Relaxed structures: CaCoO3

In CaCoO3, every Ca atom was replaced by Mg, Sr or Cd. Each began in the structure of CaCoO3, and the atoms and the lattice relaxed within its symmetry.

MgCoO3 (Pm-3m), spin-polarized, unstable to distortion according to a learned potential, relaxed in PBEsol (VASP):
{"group": "Pm-3m", "cell": {"a": 3.644}, "sites": [["Co", "1b", 0.5, 0.5, 0.5], ["Mg", "1a", 0, 0, 0], ["O", "3c", 0, 0.5, 0.5]]}

CdCoO3 (Pm-3m), spin-polarized, unstable to distortion according to a learned potential, relaxed in PBEsol (VASP):
{"group": "Pm-3m", "cell": {"a": 3.705}, "sites": [["Cd", "1a", 0, 0, 0], ["Co", "1b", 0.5, 0.5, 0.5], ["O", "3c", 0, 0.5, 0.5]]}

SrCoO3 (Pm-3m), held on the lattice of CaCoO3, spin-polarized, relaxed in PBEsol (VASP):
{"group": "Pm-3m", "cell": {"a": 3.704}, "sites": [["Co", "1b", 0.5, 0.5, 0.5], ["O", "3c", 0, 0.5, 0.5], ["Sr", "1a", 0, 0, 0]]}
